Relaxed structures: InGa3Se4

Sheets with different numbers of (001) layers were taken from layered InGa3Se4, stacked as in the bulk. Indices refer to the conventional cell of the ordered crystal (P21/m). On the hexagonal axes of the simpler crystal in which Ga and In aren't told apart, (001) is of the type {0001}. Each sheet stands free in vacuum, and its atoms and in-plane lattice relaxed.

A sheet of InGa3Se4 (P21/m), 1 layer, relaxed in r2SCAN+D3(BJ):
8
Lattice="3.8127 0 0 0 6.6193 0 0 0 18.069" pbc="T T F"
Se 2.859 2.662 6.515
Se 0.953 6.151 6.676
Ga 2.859 0.595 7.81
In 0.953 3.818 7.871
Ga 2.859 0.582 10.274
Ga 0.953 3.843 10.454
Se 0.953 6.107 11.436
Se 2.859 2.724 11.555

A sheet of InGa3Se4 (P21/m), 1 layer, relaxed in PBE+D3(BJ):
8
Lattice="3.8287 0 0 0 6.6446 0 0 0 18.069" pbc="T T F"
Se 2.871 2.674 6.486
Se 0.957 6.173 6.646
Ga 2.871 0.597 7.803
In 0.957 3.832 7.866
Ga 2.871 0.584 10.279
Ga 0.957 3.858 10.461
Se 0.957 6.133 11.466
Se 2.871 2.733 11.585

A sheet of InGa3Se4 (P21/m), 1 layer, relaxed in r2SCAN+D4:
8
Lattice="3.8141 0 0 0 6.6215 0 0 0 18.069" pbc="T T F"
Se 2.861 2.662 6.516
Se 0.954 6.154 6.677
Ga 2.861 0.595 7.81
In 0.954 3.819 7.87
Ga 2.861 0.582 10.274
Ga 0.954 3.845 10.453
Se 0.954 6.109 11.436
Se 2.861 2.726 11.554

A sheet of InGa3Se4 (P21/m), 2 layers, relaxed in r2SCAN+D3(BJ):
16
Lattice="3.813 0 0 0 6.6207 0 0 0 26.1971" pbc="T T F"
Se 2.86 2.663 6.473
Se 0.953 6.151 6.627
Ga 2.86 0.593 7.762
In 0.953 3.82 7.828
Ga 2.86 0.578 10.225
Ga 0.953 3.848 10.41
Se 0.953 6.111 11.392
Se 2.86 2.721 11.501
Se 0.953 3.918 14.696
Se 2.86 0.528 14.805
Ga 2.86 2.791 15.787
Ga 0.953 6.061 15.973
In 2.86 2.819 18.369
Ga 0.953 6.046 18.435
Se 2.86 0.488 19.57
Se 0.953 3.976 19.724

A sheet of InGa3Se4 (P21/m), 2 layers, relaxed in PBE+D3(BJ):
16
Lattice="3.8284 0 0 0 6.6458 0 0 0 26.1971" pbc="T T F"
Se 2.871 2.674 6.488
Se 0.957 6.173 6.639
Ga 2.871 0.593 7.798
In 0.957 3.835 7.866
Ga 2.871 0.578 10.273
Ga 0.957 3.864 10.46
Se 0.957 6.136 11.466
Se 2.871 2.729 11.571
Se 0.957 3.935 14.626
Se 2.871 0.528 14.731
Ga 2.871 2.8 15.737
Ga 0.957 6.086 15.925
In 2.871 2.829 18.332
Ga 0.957 6.071 18.399
Se 2.871 0.491 19.558
Se 0.957 3.99 19.709

A sheet of InGa3Se4 (P21/m), 2 layers, relaxed in r2SCAN+D4:
16
Lattice="3.8154 0 0 0 6.6249 0 0 0 26.1971" pbc="T T F"
Se 2.862 2.664 6.459
Se 0.954 6.156 6.614
Ga 2.862 0.593 7.748
In 0.954 3.823 7.812
Ga 2.862 0.578 10.212
Ga 0.954 3.851 10.396
Se 0.954 6.115 11.378
Se 2.862 2.724 11.487
Se 0.954 3.919 14.71
Se 2.862 0.528 14.819
Ga 2.862 2.792 15.801
Ga 0.954 6.065 15.985
In 2.862 2.821 18.385
Ga 0.954 6.05 18.449
Se 2.862 0.487 19.583
Se 0.954 3.979 19.738

A sheet of InGa3Se4 (P21/m), 3 layers, relaxed in r2SCAN+D3(BJ):
24
Lattice="3.8136 0 0 0 6.624 0 0 0 34.2354" pbc="T T F"
Se 2.86 2.664 6.461
Se 0.953 6.155 6.615
Ga 2.86 0.593 7.749
In 0.953 3.822 7.814
Ga 2.86 0.578 10.212
Ga 0.953 3.851 10.396
Se 0.953 6.115 11.378
Se 2.86 2.723 11.486
Se 0.953 3.917 14.653
Se 2.86 0.528 14.756
Ga 2.86 2.789 15.743
Ga 0.953 6.065 15.921
In 2.86 2.815 18.325
Ga 0.953 6.052 18.38
Se 2.86 0.483 19.519
Se 0.953 3.983 19.667
Se 2.86 2.678 22.752
Se 0.953 6.18 22.905
Ga 2.86 0.611 24.044
In 0.953 3.845 24.095
Ga 2.86 0.598 26.506
Ga 0.953 3.866 26.677
Se 0.953 6.127 27.666
Se 2.86 2.746 27.778

A sheet of InGa3Se4 (P21/m), 3 layers, relaxed in PBE+D3(BJ):
24
Lattice="3.8287 0 0 0 6.6484 0 0 0 34.2354" pbc="T T F"
Se 2.872 2.675 6.499
Se 0.957 6.176 6.65
Ga 2.872 0.594 7.809
In 0.957 3.837 7.876
Ga 2.872 0.579 10.283
Ga 0.957 3.866 10.47
Se 0.957 6.139 11.476
Se 2.872 2.731 11.58
Se 0.957 3.934 14.63
Se 2.872 0.528 14.727
Ga 2.872 2.798 15.739
Ga 0.957 6.09 15.918
In 2.872 2.823 18.334
Ga 0.957 6.076 18.39
Se 2.872 0.484 19.555
Se 0.957 3.996 19.696
Se 2.872 2.689 22.655
Se 0.957 6.202 22.804
Ga 2.872 0.612 23.968
In 0.957 3.86 24.019
Ga 2.872 0.601 26.441
Ga 0.957 3.882 26.615
Se 0.957 6.153 27.627
Se 2.872 2.755 27.738

A sheet of InGa3Se4 (P21/m), 3 layers, relaxed in r2SCAN+D4:
24
Lattice="3.8158 0 0 0 6.6273 0 0 0 34.2354" pbc="T T F"
Se 2.862 2.665 6.396
Se 0.954 6.158 6.551
Ga 2.862 0.594 7.685
In 0.954 3.824 7.748
Ga 2.862 0.579 10.149
Ga 0.954 3.853 10.332
Se 0.954 6.117 11.315
Se 2.862 2.725 11.423
Se 0.954 3.919 14.646
Se 2.862 0.529 14.749
Ga 2.862 2.792 15.737
Ga 0.954 6.069 15.915
In 2.862 2.816 18.321
Ga 0.954 6.054 18.378
Se 2.862 0.483 19.517
Se 0.954 3.983 19.665
Se 2.862 2.68 22.819
Se 0.954 6.182 22.972
Ga 2.862 0.612 24.111
In 0.954 3.846 24.164
Ga 2.862 0.599 26.574
Ga 0.954 3.868 26.748
Se 0.954 6.131 27.735
Se 2.862 2.747 27.848
